Relaxed structures: As2Sb2SeTe5

In a sheet of As2Sb2SeTe5, a fraction x of the Te atoms was replaced by S. Every composition used one cell of 10 atoms with 5 of these sites, and the atoms and the in-plane lattice relaxed.

A sheet of As2Sb2SeTe4S, relaxed in PBEsol (VASP):
10
Lattice="4.0137 0 0 0 6.9941 0 0 0 20.0893" pbc="T T F"
Te 2.007 1.091 6.416
Te 0 4.76 6.452
As 2.007 5.883 8.011
Sb 0 2.317 8.254
Te 0 6.88 10.061
Te 2.007 3.628 10.151
Sb 2.007 1.208 11.969
As 0 4.55 12.184
S 0 2.493 13.323
Se 2.007 5.657 13.455

A sheet of As2Sb2SeTe2S3, unstable to distortion according to a learned potential, relaxed in PBEsol (VASP):
10
Lattice="3.8613 0 0 0 6.6838 0 0 0 19.7495" pbc="T T F"
Te 1.931 1.066 6.124
S 0 4.627 6.74
As 1.931 5.668 7.896
Sb 0 2.242 8.05
S 0 0.036 9.721
Te 1.931 3.545 9.978
Sb 1.931 1.007 11.491
As 0 4.321 12.1
S 0 2.199 13.032
Se 1.931 5.365 13.452

A sheet of As2Sb2SeTeS4, relaxed in PBEsol (VASP):
10
Lattice="3.7967 0 0 0 6.6575 0 0 0 19.6362" pbc="T T F"
S 1.898 0.978 6.413
S 0 4.66 6.525
As 1.898 5.706 7.655
Sb 0 2.188 7.97
S 0 0.08 9.578
Te 1.898 3.541 9.876
Sb 1.898 1.052 11.363
As 0 4.303 12.148
S 0 2.167 12.986
Se 1.898 5.283 13.507

A sheet of As2Sb2SeS5, relaxed in PBEsol (VASP):
10
Lattice="3.7418 0 0 0 6.5822 0 0 0 19.4097" pbc="T T F"
S 1.871 0.935 6.525
S 0 4.573 6.543
As 1.871 5.555 7.788
Sb 0 2.177 8.023
S 0 6.574 9.604
S 1.871 3.308 9.731
Sb 1.871 1.122 11.295
As 0 4.299 11.575
S 0 2.333 12.817
Se 1.871 5.328 12.992
